Relaxed structures: Cd5S2Se3

Films of Cd5S2Se3 with (100) faces were cut to different thicknesses. Each has the bulk's composition, and bare surfaces. Indices refer to the conventional cell of the ordered crystal (C2). On the cubic axes of the simpler crystal in which S and Se aren't told apart, (100) is of the type {310}. The in-plane lattice was held at the bulk's, and all atoms relaxed.

Cd5S2Se3 (C2), relaxed in r2SCAN+rVV10:
{"group": "C2", "cell": {"a": 13.407, "b": 6.0, "c": 9.483, "beta": 134.96}, "sites": [["Cd", "2b", 0, 0.0809, 0.5], ["Cd", "4c", 0.1083, 0.5997, 0.3099], ["Cd", "4c", 0.2031, 0.1101, 0.1081], ["S", "4c", 0.1994, 0.8499, 0.597], ["Se", "2a", 0, 0.8499, 0], ["Se", "4c", 0.0973, 0.3499, 0.7953]]}

The (100) surface of Cd5S2Se3 (C2), 4.7 Å film, relaxed in HSE06:
10
Lattice="9.5447 0 0 0 6.0402 0 0 0 16.8391" pbc="T T F"
S 8.178 2.564 6.566
Se 1.939 5.039 7.137
Cd 7.579 0.683 7.889
Cd 6.337 3.479 8.092
Se 4.768 1.485 8.42
Cd 9.54 3.674 8.42
Cd 3.198 3.479 8.748
Cd 1.956 0.683 8.95
Se 7.596 5.039 9.702
S 1.357 2.564 10.273

The (100) surface of Cd5S2Se3 (C2), 4.7 Å film, relaxed in PBEsol:
10
Lattice="9.4459 0 0 0 5.9782 0 0 0 16.8391" pbc="T T F"
S 8.044 2.563 6.607
Se 1.891 4.999 7.071
Cd 7.495 0.682 7.941
Cd 6.251 3.435 8.214
Se 4.718 1.39 8.42
Cd 9.441 3.65 8.42
Cd 3.186 3.435 8.625
Cd 1.942 0.682 8.898
Se 7.546 4.999 9.768
S 1.392 2.563 10.232

The (100) surface of Cd5S2Se3 (C2), 4.7 Å film, relaxed in r2SCAN:
10
Lattice="9.5304 0 0 0 6.0301 0 0 0 16.8391" pbc="T T F"
S 8.144 2.565 6.581
Se 1.917 5.036 7.091
Cd 7.571 0.685 7.925
Cd 6.32 3.474 8.154
Se 4.76 1.452 8.42
Cd 9.526 3.671 8.42
Cd 3.201 3.474 8.685
Cd 1.949 0.685 8.914
Se 7.604 5.036 9.748
S 1.376 2.565 10.258

The (100) surface of Cd5S2Se3 (C2), 4.7 Å film, relaxed in r2SCAN+rVV10:
10
Lattice="9.4835 0 0 0 6.0001 0 0 0 16.8391" pbc="T T F"
S 8.108 2.553 6.573
Se 1.913 5.005 7.086
Cd 7.541 0.685 7.934
Cd 6.28 3.466 8.133
Se 4.737 1.431 8.42
Cd 9.479 3.652 8.42
Cd 3.194 3.466 8.706
Cd 1.933 0.685 8.905
Se 7.561 5.005 9.753
S 1.366 2.553 10.266

The (100) surface of Cd5S2Se3 (C2), 9.5 Å film, relaxed in HSE06:
20
Lattice="9.5447 0 0 0 6.0402 0 0 0 21.5646" pbc="T T F"
S 8.686 2.254 6.234
Se 1.796 5.35 7.234
Cd 3.426 3.541 7.457
Cd 7.351 0.913 7.605
Cd 9.519 3.554 8.112
Se 4.878 1.851 8.514
Se 7.611 5.061 9.337
Cd 2.725 0.415 9.451
S 0.98 2.115 10.213
Cd 5.607 3.636 10.407
Cd 8.696 0.616 11.157
S 3.778 5.135 11.352
Cd 2.033 3.435 12.114
Se 6.692 2.041 12.228
Se 9.424 4.871 13.05
Cd 4.783 0.534 13.453
Cd 6.951 3.933 13.959
Cd 1.333 0.521 14.108
Se 2.962 2.33 14.331
S 5.617 5.275 15.331

The (100) surface of Cd5S2Se3 (C2), 9.5 Å film, relaxed in PBEsol:
20
Lattice="9.4459 0 0 0 5.9782 0 0 0 21.5646" pbc="T T F"
S 8.858 2.022 6.368
Se 1.708 5.361 7.225
Cd 3.326 3.552 7.558
Cd 7.249 0.978 7.698
Cd 9.434 3.535 8.174
Se 4.82 1.838 8.533
Se 7.511 4.984 9.349
Cd 2.66 0.415 9.433
S 0.984 2.127 10.243
Cd 5.527 3.586 10.437
Cd 8.627 0.597 11.127
S 3.725 5.116 11.322
Cd 2.049 3.404 12.132
Se 6.644 1.995 12.215
Se 9.335 4.828 13.032
Cd 4.72 0.545 13.39
Cd 6.906 3.967 13.866
Cd 1.382 0.563 14.006
Se 3.001 2.372 14.339
S 5.296 5.011 15.197

The (100) surface of Cd5S2Se3 (C2), 9.5 Å film, relaxed in r2SCAN:
20
Lattice="9.5304 0 0 0 6.0301 0 0 0 21.5646" pbc="T T F"
S 8.707 2.242 6.239
Se 1.771 5.362 7.234
Cd 3.386 3.544 7.517
Cd 7.386 0.908 7.629
Cd 9.508 3.547 8.131
Se 4.881 1.841 8.501
Se 7.59 5.038 9.349
Cd 2.725 0.424 9.441
S 0.982 2.124 10.215
Cd 5.58 3.613 10.409
Cd 8.702 0.598 11.156
S 3.769 5.139 11.35
Cd 2.025 3.439 12.124
Se 6.691 2.023 12.216
Se 9.4 4.856 13.063
Cd 4.774 0.532 13.433
Cd 6.895 3.923 13.935
Cd 1.365 0.529 14.048
Se 2.98 2.347 14.331
S 5.574 5.257 15.325

The (100) surface of Cd5S2Se3 (C2), 9.5 Å film, relaxed in r2SCAN+rVV10:
20
Lattice="9.4835 0 0 0 6.0001 0 0 0 21.5646" pbc="T T F"
S 8.722 2.197 6.259
Se 1.749 5.356 7.233
Cd 3.355 3.533 7.541
Cd 7.352 0.912 7.647
Cd 9.462 3.537 8.149
Se 4.86 1.829 8.507
Cd 2.705 0.422 9.438
Se 7.542 5.003 9.356
S 0.981 2.124 10.218
Cd 5.542 3.587 10.419
Cd 8.669 0.587 11.145
S 3.747 5.125 11.347
Cd 2.022 3.422 12.126
Se 6.669 2.003 12.208
Se 9.351 4.829 13.057
Cd 4.749 0.537 13.416
Cd 6.859 3.912 13.917
Cd 1.372 0.533 14.024
Se 2.979 2.356 14.332
S 5.489 5.197 15.305

The (100) surface of Cd5S2Se3 (C2), 14.2 Å film, relaxed in HSE06:
30
Lattice="9.5447 0 0 0 6.0402 0 0 0 26.2901" pbc="T T F"
S 8.632 2.294 6.197
Se 1.804 5.366 7.208
Cd 3.452 3.577 7.46
Cd 7.39 0.896 7.593
Cd 9.526 3.561 8.069
Se 4.889 1.853 8.491
Se 7.65 5.073 9.345
Cd 2.7 0.486 9.414
S 0.94 2.16 10.178
Cd 5.662 3.62 10.375
Cd 8.678 0.656 11.189
S 3.765 5.078 11.244
Cd 1.871 3.567 12.082
Se 6.682 2.063 12.251
Cd 4.763 0.451 13.145
Se 9.535 5.122 13.145
Se 2.844 2.063 14.039
Cd 7.654 3.567 14.208
S 5.76 5.078 15.047
Cd 0.848 0.656 15.101
Cd 3.863 3.62 15.915
S 8.586 2.16 16.113
Cd 6.825 0.486 16.876
Se 1.875 5.073 16.945
Se 4.636 1.853 17.8
Cd 0 3.561 18.221
Cd 2.136 0.896 18.697
Cd 6.073 3.577 18.83
Se 7.721 5.366 19.082
S 0.893 2.294 20.094

The (100) surface of Cd5S2Se3 (C2), 14.2 Å film, relaxed in PBEsol:
30
Lattice="9.4459 0 0 0 5.9782 0 0 0 26.2901" pbc="T T F"
S 8.737 2.146 6.288
Se 1.754 5.366 7.253
Cd 3.377 3.571 7.598
Cd 7.346 0.916 7.691
Cd 0.011 3.532 8.14
Se 4.858 1.822 8.518
Se 7.572 4.994 9.389
Cd 2.672 0.493 9.451
S 0.94 2.16 10.219
Cd 5.584 3.572 10.398
Cd 8.599 0.652 11.192
S 3.722 5.033 11.26
Cd 1.857 3.54 12.114
Se 6.613 2.034 12.251
Cd 4.714 0.441 13.145
Se 9.436 5.085 13.145
Se 2.814 2.034 14.039
Cd 7.57 3.54 14.176
S 5.705 5.033 15.03
Cd 0.828 0.652 15.098
Cd 3.843 3.572 15.892
S 8.487 2.16 16.071
Cd 6.755 0.493 16.84
Se 1.855 4.994 16.902
Se 4.569 1.822 17.772
Cd 9.416 3.532 18.15
Cd 2.081 0.916 18.599
Cd 6.05 3.571 18.692
Se 7.673 5.366 19.038
S 0.69 2.146 20.003

The (100) surface of Cd5S2Se3 (C2), 14.2 Å film, relaxed in r2SCAN:
30
Lattice="9.5304 0 0 0 6.0301 0 0 0 26.2901" pbc="T T F"
S 8.634 2.284 6.199
Se 1.782 5.377 7.215
Cd 3.415 3.579 7.534
Cd 7.416 0.888 7.62
Cd 9.51 3.557 8.078
Se 4.887 1.837 8.488
Cd 2.693 0.493 9.42
Se 7.631 5.051 9.364
S 0.933 2.171 10.177
Cd 5.64 3.596 10.379
Cd 8.665 0.66 11.187
S 3.754 5.069 11.243
Cd 1.862 3.566 12.088
Se 6.671 2.056 12.259
Cd 4.756 0.438 13.145
Se 9.521 5.124 13.145
Se 2.841 2.056 14.031
Cd 7.649 3.566 14.202
S 5.757 5.069 15.047
Cd 0.847 0.66 15.103
Cd 3.872 3.596 15.911
S 8.578 2.171 16.113
Cd 6.819 0.493 16.87
Se 1.88 5.051 16.926
Se 4.624 1.837 17.802
Cd 0.002 3.557 18.212
Cd 2.096 0.888 18.67
Cd 6.097 3.579 18.756
Se 7.729 5.377 19.076
S 0.878 2.284 20.091

The (100) surface of Cd5S2Se3 (C2), 14.2 Å film, relaxed in r2SCAN+rVV10:
30
Lattice="9.4835 0 0 0 6.0001 0 0 0 26.2901" pbc="T T F"
S 8.625 2.251 6.22
Se 1.764 5.371 7.231
Cd 7.384 0.886 7.647
Cd 3.388 3.569 7.575
Cd 9.462 3.547 8.097
Se 4.865 1.819 8.506
Cd 2.671 0.491 9.439
Se 7.588 5.017 9.385
S 0.926 2.173 10.187
Cd 5.604 3.568 10.394
Cd 8.623 0.66 11.187
S 3.731 5.042 11.25
Cd 1.848 3.549 12.099
Se 6.637 2.04 12.266
Cd 4.732 0.426 13.145
Se 9.474 5.108 13.145
Se 2.827 2.04 14.024
Cd 7.616 3.549 14.191
S 5.734 5.042 15.04
Cd 0.841 0.66 15.103
Cd 3.86 3.568 15.896
S 8.539 2.173 16.103
Cd 6.794 0.491 16.851
Se 1.877 5.017 16.905
Se 4.6 1.819 17.784
Cd 0.002 3.547 18.193
Cd 2.081 0.886 18.643
Cd 6.077 3.569 18.715
Se 7.7 5.371 19.059
S 0.839 2.251 20.07

The (100) surface of Cd5S2Se3 (C2), 18.9 Å film, relaxed in HSE06:
40
Lattice="9.5447 0 0 0 6.0402 0 0 0 31.0156" pbc="T T F"
S 8.62 2.308 6.182
Se 1.794 5.371 7.178
Cd 3.444 3.583 7.43
Cd 7.39 0.899 7.578
Cd 9.52 3.569 8.056
Se 4.881 1.859 8.459
Se 7.651 5.085 9.336
Cd 2.692 0.49 9.383
S 0.939 2.165 10.159
Cd 5.655 3.627 10.34
Cd 8.679 0.669 11.183
S 3.755 5.081 11.21
Cd 1.877 3.558 12.07
Se 6.677 2.083 12.224
Cd 4.754 0.463 13.098
Se 0.001 5.122 13.128
Se 2.863 2.077 14.038
Cd 7.619 3.622 14.172
S 5.726 5.118 15.015
Cd 0.901 0.632 15.081
Cd 3.847 3.653 15.935
S 8.567 2.097 16.001
Cd 6.674 0.601 16.844
Se 1.885 5.098 16.978
Se 4.747 2.102 17.888
Cd 9.539 3.483 17.918
Se 7.616 5.103 18.792
Cd 2.872 0.538 18.946
S 0.994 2.061 19.806
Cd 5.614 3.689 19.833
Cd 8.638 0.607 20.676
S 3.81 5.185 20.856
Cd 2.057 3.51 21.633
Se 6.642 2.065 21.679
Se 9.413 4.879 22.556
Cd 4.774 0.549 22.96
Cd 6.903 3.919 23.438
Cd 1.305 0.563 23.586
Se 2.954 2.351 23.837
S 5.673 5.328 24.834

The (100) surface of Cd5S2Se3 (C2), 18.9 Å film, relaxed in PBEsol:
40
Lattice="9.4459 0 0 0 5.9782 0 0 0 31.0156" pbc="T T F"
S 8.769 2.161 6.292
Se 1.786 5.368 7.243
Cd 3.408 3.571 7.592
Cd 7.392 0.92 7.699
Cd 0.044 3.543 8.149
Se 4.892 1.826 8.512
Cd 2.702 0.497 9.438
Se 7.609 5.006 9.402
S 0.972 2.158 10.221
Cd 5.613 3.579 10.389
Cd 8.631 0.664 11.213
S 3.742 5.033 11.248
Cd 1.889 3.531 12.12
Se 6.641 2.055 12.253
Cd 4.731 0.459 13.114
Se 0.019 5.073 13.152
Se 2.854 2.05 14.057
Cd 7.55 3.592 14.185
S 5.674 5.067 15.019
Cd 0.892 0.64 15.086
Cd 3.808 3.629 15.929
S 8.472 2.078 15.996
Cd 6.595 0.603 16.831
Se 1.845 5.039 16.958
Se 4.68 2.084 17.863
Cd 9.414 3.448 17.902
Se 7.504 5.044 18.762
Cd 2.811 0.542 18.896
S 0.958 2.044 19.768
Cd 5.514 3.653 19.803
Cd 8.532 0.59 20.626
S 3.727 5.147 20.795
Se 6.536 2.017 21.613
Cd 1.997 3.486 21.578
Se 9.254 4.815 22.503
Cd 4.655 0.554 22.867
Cd 6.753 3.909 23.317
Cd 1.292 0.582 23.424
Se 2.914 2.379 23.773
S 5.377 5.15 24.723

The (100) surface of Cd5S2Se3 (C2), 18.9 Å film, relaxed in r2SCAN:
40
Lattice="9.5304 0 0 0 6.0301 0 0 0 31.0156" pbc="T T F"
S 8.623 2.3 6.187
Se 1.776 5.38 7.185
Cd 3.409 3.583 7.503
Cd 7.423 0.891 7.609
Cd 9.507 3.565 8.069
Se 4.883 1.843 8.459
Cd 2.687 0.496 9.388
Se 7.636 5.064 9.361
S 0.935 2.173 10.162
Cd 5.635 3.604 10.345
Cd 8.67 0.672 11.19
S 3.743 5.07 11.211
Cd 1.869 3.553 12.079
Se 6.67 2.08 12.234
Cd 4.749 0.456 13.092
Se 0.002 5.119 13.135
Se 2.862 2.071 14.036
Cd 7.609 3.62 14.178
S 5.716 5.112 15.014
Cd 0.902 0.634 15.088
Cd 3.839 3.649 15.928
S 8.556 2.097 16.001
Cd 6.663 0.605 16.838
Se 1.88 5.086 16.98
Se 4.739 2.104 17.881
Cd 9.523 3.471 17.924
Se 7.602 5.095 18.782
Cd 2.873 0.538 18.936
S 0.998 2.055 19.805
Cd 5.602 3.687 19.826
Cd 8.637 0.589 20.671
S 3.806 5.188 20.854
Cd 2.054 3.511 21.627
Se 6.635 2.049 21.655
Se 9.389 4.858 22.557
Cd 4.765 0.55 22.946
Cd 6.849 3.906 23.407
Cd 1.332 0.568 23.512
Se 2.966 2.365 23.83
S 5.649 5.316 24.828

The (100) surface of Cd5S2Se3 (C2), 18.9 Å film, relaxed in r2SCAN+rVV10:
40
Lattice="9.4835 0 0 0 6.0001 0 0 0 31.0156" pbc="T T F"
S 8.617 2.269 6.22
Se 1.76 5.373 7.211
Cd 7.395 0.889 7.648
Cd 3.383 3.571 7.556
Cd 9.462 3.556 8.101
Se 4.863 1.823 8.489
Cd 2.667 0.493 9.417
Se 7.596 5.032 9.396
S 0.929 2.172 10.183
Cd 5.602 3.576 10.37
Cd 8.63 0.672 11.207
S 3.721 5.042 11.228
Cd 1.856 3.534 12.101
Se 6.64 2.068 12.255
Cd 4.727 0.448 13.097
Se 0.003 5.098 13.147
Se 2.851 2.057 14.042
Cd 7.574 3.607 14.187
S 5.687 5.089 15.016
Cd 0.899 0.633 15.094
Cd 3.819 3.633 15.921
S 8.514 2.089 16
Cd 6.628 0.607 16.829
Se 1.867 5.057 16.974
Se 4.715 2.098 17.868
Cd 9.474 3.448 17.919
Se 7.562 5.068 18.761
Cd 2.862 0.534 18.914
S 0.997 2.042 19.788
Cd 5.571 3.672 19.809
Cd 8.6 0.576 20.645
S 3.789 5.172 20.833
Se 6.605 2.032 21.62
Cd 2.051 3.493 21.599
Se 9.338 4.823 22.527
Cd 4.74 0.556 22.914
Cd 6.806 3.889 23.367
Cd 1.335 0.571 23.46
Se 2.958 2.373 23.805
S 5.584 5.269 24.796
